Relaxed structures: Ba4Mg2BiAsSb2

In Ba4Mg2BiAsSb2, every Ba atom was replaced by Ca or Sr. Each began in the structure of Ba4Mg2BiAsSb2, and the atoms and the lattice relaxed within its symmetry.

Ba4Mg2BiAsSb2 (Pm), relaxed in PBEsol (our DFT code):
{"group": "Pm", "cell": {"a": 8.677, "b": 4.846, "c": 8.761, "beta": 106.01}, "sites": [["As", "1a", 0.1619, 0, 0.2508], ["Ba", "1a", 0.7947, 0, 0.0198], ["Ba", "1a", 0.8945, 0, 0.5001], ["Ba", "1b", 0.1446, 0.5, 0.9809], ["Ba", "1b", 0.3598, 0.5, 0.4742], ["Bi", "1b", 0.7676, 0.5, 0.7243], ["Mg", "1a", 0.4273, 0, 0.155], ["Mg", "1b", 0.508, 0.5, 0.879], ["Sb", "1a", 0.3179, 0, 0.7925], ["Sb", "1b", 0.6236, 0.5, 0.2234]]}

Ba4Mg2BiAsSb2 (Pm), relaxed in HSE12s+SOC (our DFT code):
{"group": "Pm", "cell": {"a": 8.903, "b": 4.875, "c": 8.992, "beta": 107.8}, "sites": [["As", "1a", 0.1713, 0, 0.2394], ["Ba", "1a", 0.7988, 0, 0.0278], ["Ba", "1a", 0.8817, 0, 0.5127], ["Ba", "1b", 0.1473, 0.5, 0.9755], ["Ba", "1b", 0.3599, 0.5, 0.4689], ["Bi", "1b", 0.7622, 0.5, 0.7341], ["Mg", "1a", 0.4296, 0, 0.1506], ["Mg", "1b", 0.5065, 0.5, 0.8784], ["Sb", "1a", 0.32, 0, 0.7914], ["Sb", "1b", 0.6227, 0.5, 0.2212]]}

Ca4Mg2BiAsSb2 (Pm), relaxed in r2SCAN (VASP):
{"group": "Pm", "cell": {"a": 7.646, "b": 4.592, "c": 8.262, "beta": 92.85}, "sites": [["As", "1a", 0.744, 0, 0.104], ["Bi", "1b", 0.2628, 0.5, 0.9082], ["Ca", "1a", 0.5026, 0, 0.7718], ["Ca", "1a", 0.9801, 0, 0.8255], ["Ca", "1b", 0.5143, 0.5, 0.2295], ["Ca", "1b", 0.9969, 0.5, 0.181], ["Mg", "1a", 0.8417, 0, 0.4127], ["Mg", "1b", 0.1592, 0.5, 0.5759], ["Sb", "1a", 0.2376, 0, 0.3972], ["Sb", "1b", 0.7608, 0.5, 0.5944]]}

Ca4Mg2BiAsSb2 (Pm), relaxed in HSE06 (our DFT code):
{"group": "Pm", "cell": {"a": 7.649, "b": 4.583, "c": 8.273, "beta": 92.92}, "sites": [["As", "1a", 0.7438, 0, 0.104], ["Bi", "1b", 0.2631, 0.5, 0.9086], ["Ca", "1a", 0.502, 0, 0.7707], ["Ca", "1a", 0.9803, 0, 0.8257], ["Ca", "1b", 0.5148, 0.5, 0.2298], ["Ca", "1b", 0.9968, 0.5, 0.1809], ["Mg", "1a", 0.8414, 0, 0.413], ["Mg", "1b", 0.16, 0.5, 0.5759], ["Sb", "1a", 0.2379, 0, 0.3962], ["Sb", "1b", 0.76, 0.5, 0.5954]]}

Sr4Mg2BiAsSb2 (Pm), held on the lattice of Ba4Mg2BiAsSb2, relaxed in PBEsol (our DFT code):
{"group": "Pm", "cell": {"a": 8.678, "b": 4.846, "c": 8.761, "beta": 106.02}, "sites": [["As", "1a", 0.1606, 0, 0.2436], ["Bi", "1b", 0.776, 0.5, 0.737], ["Mg", "1a", 0.4273, 0, 0.1473], ["Mg", "1b", 0.505, 0.5, 0.8745], ["Sb", "1a", 0.3088, 0, 0.7849], ["Sb", "1b", 0.6265, 0.5, 0.2239], ["Sr", "1a", 0.7996, 0, 0.0232], ["Sr", "1a", 0.8944, 0, 0.5225], ["Sr", "1b", 0.1464, 0.5, 0.9834], ["Sr", "1b", 0.3554, 0.5, 0.4597]]}

Sr4Mg2BiAsSb2 (Pm), held on the lattice of Ba4Mg2BiAsSb2, relaxed in r2SCAN (VASP):
{"group": "Pm", "cell": {"a": 8.839, "b": 4.898, "c": 8.951, "beta": 106.67}, "sites": [["As", "1a", 0.1696, 0, 0.2346], ["Bi", "1b", 0.774, 0.5, 0.747], ["Mg", "1a", 0.4289, 0, 0.1417], ["Mg", "1b", 0.5043, 0.5, 0.873], ["Sb", "1a", 0.3108, 0, 0.784], ["Sb", "1b", 0.6245, 0.5, 0.2202], ["Sr", "1a", 0.8059, 0, 0.0323], ["Sr", "1a", 0.8792, 0, 0.5343], ["Sr", "1b", 0.149, 0.5, 0.9796], ["Sr", "1b", 0.3539, 0.5, 0.4533]]}

Sr4Mg2BiAsSb2 (Pm), held on the lattice of Ba4Mg2BiAsSb2, relaxed in HSE06 (our DFT code):
{"group": "Pm", "cell": {"a": 8.871, "b": 4.878, "c": 8.968, "beta": 107.28}, "sites": [["As", "1a", 0.1737, 0, 0.2321], ["Bi", "1b", 0.7707, 0.5, 0.7484], ["Mg", "1a", 0.4314, 0, 0.1404], ["Mg", "1b", 0.5033, 0.5, 0.8741], ["Sb", "1a", 0.3095, 0, 0.7826], ["Sb", "1b", 0.6294, 0.5, 0.223], ["Sr", "1a", 0.8081, 0, 0.0341], ["Sr", "1a", 0.8706, 0, 0.5352], ["Sr", "1b", 0.149, 0.5, 0.978], ["Sr", "1b", 0.3545, 0.5, 0.4521]]}
